Relaxed structures: Ge3Si

One point defect at a time was put into Ge3Si: Ge vacancy (site 3 of 6); Si-on-Ge antisite (site 3 of 6); Ge vacancy (site 4 of 6). The perfect cell has 72 atoms. Its lattice was held, and the atoms relaxed.

A neutral Ge vacancy (site 3 of 6) in Ge3Si (R3m), 72-atom cell, relaxed in r2SCAN:
71
Lattice="-5.9511 10.3076 0 11.9022 0 0 0 -4.5812 -12.9527" pbc="T T T"
Ge 1.973 -1.147 -10.551
Ge 5.951 -1.134 -10.568
Ge 9.929 -1.147 -10.551
Ge 3.974 2.289 -10.561
Ge 7.928 2.289 -10.561
Ge -1.997 5.728 -10.552
Ge 1.997 5.728 -10.552
Ge 5.951 5.736 -10.553
Ge 0 2.288 -10.546
Ge 5.951 -3.433 -9.732
Ge 0 -0.014 -9.662
Ge 3.961 -0.003 -9.723
Ge 7.941 -0.003 -9.723
Ge -1.988 3.436 -9.718
Ge 1.988 3.436 -9.718
Ge 5.951 3.445 -9.721
Ge -3.987 6.886 -9.66
Ge 3.987 6.886 -9.66
Ge 3.966 0.002 -7.261
Ge 7.936 0.002 -7.261
Ge -1.979 3.439 -7.267
Ge 1.979 3.439 -7.267
Ge 5.951 3.441 -7.258
Ge 0 6.865 -7.277
Ge 0 -0.119 -7.198
Ge -4.059 6.931 -7.189
Ge 4.059 6.931 -7.189
Si 3.941 -2.29 -6.49
Si 7.961 -2.29 -6.49
Si -1.963 1.119 -6.491
Si 1.963 1.119 -6.491
Si 5.951 1.148 -6.487
Si -3.98 4.611 -6.486
Si 0 4.583 -6.484
Si 3.98 4.611 -6.486
Si 5.951 8.006 -4.193
Ge 1.982 1.137 -4.088
Ge 5.951 1.146 -4.079
Ge 9.92 1.137 -4.088
Ge 0 4.581 -4.076
Ge 3.972 4.583 -4.082
Ge 7.93 4.583 -4.082
Ge -1.987 8.02 -4.083
Ge 1.987 8.02 -4.083
Si 1.93 -1.177 -3.358
Si 9.972 -1.177 -3.358
Si 5.951 -1.144 -3.293
Si 0 2.286 -3.304
Si 3.965 2.288 -3.296
Si 7.937 2.288 -3.296
Si -1.986 5.728 -3.3
Si 1.986 5.728 -3.3
Si 5.951 5.781 -3.347
Ge 0 2.289 -0.902
Ge 3.965 2.289 -0.898
Ge 7.937 2.289 -0.898
Ge -1.983 5.725 -0.898
Ge 1.983 5.725 -0.898
Ge 5.951 5.739 -0.924
Ge -3.985 9.152 -0.931
Ge 0 9.164 -0.889
Ge 3.985 9.152 -0.931
Ge 0 -0.001 -0.064
Ge 3.953 -0.004 -0.067
Ge 7.949 -0.004 -0.067
Ge -1.98 3.434 -0.055
Ge 1.98 3.434 -0.055
Ge 5.951 3.439 -0.073
Ge -3.97 6.873 -0.067
Ge 0 6.868 -0.051
Ge 3.97 6.873 -0.067

A neutral Ge vacancy (site 3 of 6) in Ge3Si (R3m), 72-atom cell, relaxed in PBEsol:
71
Lattice="-5.9472 10.3008 0 11.8944 0 0 0 -4.5782 -12.933" pbc="T T T"
Ge 5.947 -1.127 -10.558
Ge 1.965 -1.151 -10.528
Ge 9.929 -1.151 -10.528
Ge 0 2.276 -10.517
Ge 3.975 2.287 -10.547
Ge 7.92 2.287 -10.547
Ge -2.006 5.727 -10.531
Ge 2.006 5.727 -10.531
Ge 5.947 5.74 -10.531
Ge 5.947 -3.429 -9.724
Ge 3.955 -0.005 -9.705
Ge 7.939 -0.005 -9.705
Ge -1.988 3.433 -9.7
Ge 1.988 3.433 -9.7
Ge 5.947 3.448 -9.701
Ge 0 -0.023 -9.608
Ge -3.99 6.885 -9.608
Ge 3.99 6.885 -9.608
Ge -1.979 3.436 -7.252
Ge 1.979 3.436 -7.252
Ge 0 6.861 -7.269
Ge 3.962 0.001 -7.243
Ge 7.932 0.001 -7.243
Ge 5.947 3.442 -7.238
Ge 0 -0.216 -7.13
Ge -4.134 6.974 -7.123
Ge 4.134 6.974 -7.123
Si 3.931 -2.294 -6.484
Si 7.964 -2.294 -6.484
Si -1.951 1.111 -6.486
Si 1.951 1.111 -6.486
Si 5.947 1.148 -6.475
Si -3.977 4.621 -6.48
Si 0 4.58 -6.475
Si 3.977 4.621 -6.48
Si 5.947 8.002 -4.322
Ge 1.983 1.133 -4.086
Ge 5.947 1.144 -4.069
Ge 9.911 1.133 -4.086
Ge 0 4.578 -4.068
Ge 3.973 4.58 -4.079
Ge 7.922 4.58 -4.079
Ge -1.986 8.018 -4.079
Ge 1.986 8.018 -4.079
Si 1.912 -1.187 -3.382
Si 9.983 -1.187 -3.382
Si 5.947 5.799 -3.371
Si 5.947 -1.143 -3.281
Si 0 2.282 -3.306
Si 3.962 2.287 -3.293
Si 7.932 2.287 -3.293
Si -1.986 5.725 -3.3
Si 1.986 5.725 -3.3
Ge -3.991 9.142 -0.951
Ge 3.991 9.142 -0.951
Ge 0 2.286 -0.906
Ge 3.962 2.288 -0.898
Ge 7.933 2.288 -0.898
Ge -1.982 5.72 -0.899
Ge 1.982 5.72 -0.899
Ge 5.947 5.744 -0.947
Ge 0 9.157 -0.876
Ge 0 -0.002 -0.065
Ge 3.94 -0.005 -0.068
Ge 7.954 -0.005 -0.068
Ge -1.977 3.431 -0.052
Ge 1.977 3.431 -0.052
Ge 5.947 3.446 -0.084
Ge -3.968 6.87 -0.072
Ge 3.968 6.87 -0.072
Ge 0 6.858 -0.042

A neutral Si-on-Ge antisite (site 3 of 6) in Ge3Si (R3m), 72-atom cell, relaxed in r2SCAN:
72
Lattice="-5.9511 10.3076 0 11.9022 0 0 0 -4.5812 -12.9527" pbc="T T T"
Ge 1.983 -1.145 -10.524
Ge 5.951 -1.142 -10.531
Ge 9.919 -1.145 -10.524
Ge 0 2.288 -10.52
Ge 3.968 2.291 -10.525
Ge 7.935 2.291 -10.525
Ge -1.989 5.726 -10.526
Ge 1.989 5.726 -10.526
Ge 5.951 5.726 -10.524
Ge 0 -0.004 -9.687
Ge 3.968 0 -9.694
Ge 7.934 0 -9.694
Ge -1.984 3.436 -9.694
Ge 1.984 3.436 -9.694
Ge 5.951 3.436 -9.693
Ge -3.971 6.874 -9.687
Ge 0 6.872 -9.702
Ge 3.971 6.874 -9.687
Ge 0 -0.004 -7.223
Ge 3.968 0 -7.232
Ge 7.935 0 -7.232
Ge -1.983 3.436 -7.233
Ge 1.983 3.436 -7.233
Ge 5.951 3.436 -7.231
Ge -3.97 6.873 -7.223
Ge 0 6.871 -7.238
Ge 3.97 6.873 -7.223
Si 1.984 1.147 -6.451
Si 5.951 1.145 -6.45
Si 9.918 1.147 -6.451
Si 0 4.582 -6.453
Si 3.967 4.581 -6.45
Si 7.936 4.581 -6.45
Si -1.982 8.017 -6.452
Si 1.982 8.017 -6.452
Si 5.951 8.017 -6.413
Ge 1.981 1.141 -4.046
Ge 5.951 1.145 -4.044
Ge 9.921 1.141 -4.046
Ge 0 4.581 -4.047
Ge 3.969 4.586 -4.045
Ge 7.933 4.586 -4.045
Ge -1.988 8.016 -4.046
Ge 1.988 8.016 -4.046
Si 5.951 8.017 -4.045
Si 5.951 -1.145 -3.257
Si 0 2.291 -3.262
Si 3.968 2.29 -3.26
Si 7.935 2.29 -3.26
Si -1.983 5.726 -3.261
Si 1.983 5.726 -3.261
Si 5.951 5.758 -3.274
Si -3.994 9.147 -3.274
Si 3.994 9.147 -3.274
Ge 0 2.29 -0.863
Ge 3.967 2.291 -0.863
Ge 7.936 2.291 -0.863
Ge -1.984 5.726 -0.862
Ge 1.984 5.726 -0.862
Ge 5.951 5.733 -0.871
Ge -3.973 9.159 -0.87
Ge 0 9.161 -0.858
Ge 3.973 9.159 -0.87
Ge 0 0 -0.025
Ge 3.963 -0.001 -0.031
Ge 7.94 -0.001 -0.031
Ge -1.983 3.436 -0.025
Ge 1.983 3.436 -0.025
Ge 5.951 3.44 -0.034
Ge -3.968 6.872 -0.026
Ge 0 6.87 -0.023
Ge 3.968 6.872 -0.026

A neutral Ge vacancy (site 4 of 6) in Ge3Si (R3m), 72-atom cell, relaxed in r2SCAN:
71
Lattice="-5.9511 10.3076 0 11.9022 0 0 0 -4.5812 -12.9527" pbc="T T T"
Ge 7.958 -4.566 -12.943
Ge 11.879 -4.566 -12.943
Ge 9.919 -1.168 -12.945
Ge 1.982 -1.144 -10.555
Ge 5.953 -1.144 -10.555
Ge -0.004 2.293 -10.564
Ge 3.967 2.298 -10.551
Ge 7.938 2.293 -10.564
Ge -1.984 5.719 -10.572
Ge 9.919 -1.425 -10.472
Ge 2.209 5.865 -10.463
Ge 5.726 5.865 -10.463
Ge 1.93 -3.441 -9.74
Ge 6.005 -3.441 -9.74
Ge -0.041 -0.05 -9.743
Ge 7.976 -0.05 -9.743
Ge 3.967 0.003 -9.725
Ge -1.984 3.436 -9.723
Ge 2.005 3.496 -9.738
Ge 5.93 3.496 -9.738
Ge 3.967 6.864 -7.385
Ge 0.002 -0.003 -7.284
Ge 3.967 0 -7.267
Ge 7.932 -0.003 -7.284
Ge -1.984 3.436 -7.262
Ge 1.986 3.433 -7.277
Ge 5.949 3.433 -7.277
Ge -3.964 6.876 -7.277
Ge -0.004 6.876 -7.277
Si 3.967 -2.289 -6.485
Si 7.953 -2.302 -6.535
Si 11.884 -2.302 -6.535
Si -1.984 1.139 -6.499
Si 1.981 1.144 -6.495
Si 5.954 1.144 -6.495
Si -3.971 4.584 -6.494
Si 0.004 4.584 -6.494
Si 3.967 4.597 -6.525
Ge 1.981 1.146 -4.086
Ge 5.954 1.146 -4.086
Ge 9.919 1.146 -4.09
Ge -0.002 4.579 -4.084
Ge 3.967 4.59 -4.096
Ge 7.936 4.579 -4.084
Ge -1.984 8.017 -4.069
Ge 1.998 8.009 -4.1
Ge 5.937 8.009 -4.1
Si 1.973 -1.144 -3.299
Si 5.962 -1.144 -3.299
Si 9.919 -1.143 -3.304
Si -0.003 2.289 -3.297
Si 3.967 2.29 -3.308
Si 7.938 2.289 -3.297
Si -1.984 5.72 -3.286
Si 1.984 5.726 -3.305
Si 5.951 5.726 -3.305
Ge -0.014 2.285 -0.896
Ge 3.967 2.302 -0.903
Ge 7.948 2.285 -0.896
Ge -1.984 5.714 -0.877
Ge 1.991 5.724 -0.898
Ge 5.944 5.724 -0.898
Ge -3.985 9.166 -0.882
Ge 0.018 9.166 -0.882
Ge 3.967 9.176 -0.895
Ge 3.967 0.001 -0.067
Ge 1.975 3.43 -0.059
Ge 5.96 3.43 -0.059
Ge -3.969 6.871 -0.056
Ge 0.002 6.871 -0.056
Ge 3.967 6.884 -0.056

A neutral Ge vacancy (site 4 of 6) in Ge3Si (R3m), 72-atom cell, relaxed in PBEsol:
71
Lattice="-5.9472 10.3008 0 11.8944 0 0 0 -4.5782 -12.933" pbc="T T T"
Ge 7.958 -4.558 -12.894
Ge 11.866 -4.558 -12.894
Ge 9.912 -1.172 -12.897
Ge -1.982 5.715 -10.56
Ge 1.977 -1.145 -10.537
Ge 5.952 -1.145 -10.537
Ge -0.002 2.289 -10.545
Ge 3.965 2.303 -10.531
Ge 7.932 2.289 -10.545
Ge 9.912 -1.53 -10.42
Ge 2.291 5.914 -10.404
Ge 5.639 5.914 -10.404
Ge -0.058 -0.063 -9.735
Ge 7.987 -0.063 -9.735
Ge 3.965 0.005 -9.706
Ge -1.982 3.434 -9.706
Ge 2.004 3.513 -9.726
Ge 5.926 3.513 -9.726
Ge -4.031 6.854 -9.729
Ge 0.066 6.854 -9.729
Ge 3.965 6.855 -7.488
Ge 0.003 -0.008 -7.276
Ge 7.927 -0.008 -7.276
Ge 1.988 3.432 -7.267
Ge 5.942 3.432 -7.267
Ge -3.962 6.874 -7.265
Ge -0.003 6.874 -7.265
Ge 3.965 -0.001 -7.25
Ge -1.982 3.433 -7.246
Si 3.965 -2.288 -6.467
Si 7.962 -2.31 -6.543
Si 11.862 -2.31 -6.543
Si -1.982 1.135 -6.492
Si 1.978 1.144 -6.486
Si 5.952 1.144 -6.486
Si -3.97 4.582 -6.485
Si 0.005 4.582 -6.485
Si 3.965 4.611 -6.531
Ge 1.979 1.145 -4.08
Ge 5.951 1.145 -4.08
Ge 9.912 1.144 -4.085
Ge -0.002 4.576 -4.076
Ge 3.965 4.593 -4.102
Ge 7.931 4.576 -4.076
Ge -1.982 8.012 -4.051
Ge 2.002 8.002 -4.106
Ge 5.927 8.002 -4.106
Si 1.964 -1.143 -3.295
Si 5.966 -1.143 -3.295
Si 9.912 -1.141 -3.301
Si -0.005 2.286 -3.293
Si 3.965 2.293 -3.313
Si 7.934 2.286 -3.293
Si -1.982 5.712 -3.275
Si 1.983 5.723 -3.304
Si 5.947 5.723 -3.304
Ge -0.02 2.281 -0.891
Ge 3.965 2.304 -0.909
Ge 7.95 2.281 -0.891
Ge -1.982 5.704 -0.867
Ge 1.992 5.72 -0.898
Ge 5.937 5.72 -0.898
Ge -3.992 9.164 -0.877
Ge 0.028 9.164 -0.877
Ge 3.965 9.178 -0.89
Ge 3.965 0.003 -0.074
Ge 1.97 3.426 -0.061
Ge 5.959 3.426 -0.061
Ge -3.968 6.867 -0.055
Ge 0.003 6.867 -0.055
Ge 3.965 6.884 -0.055
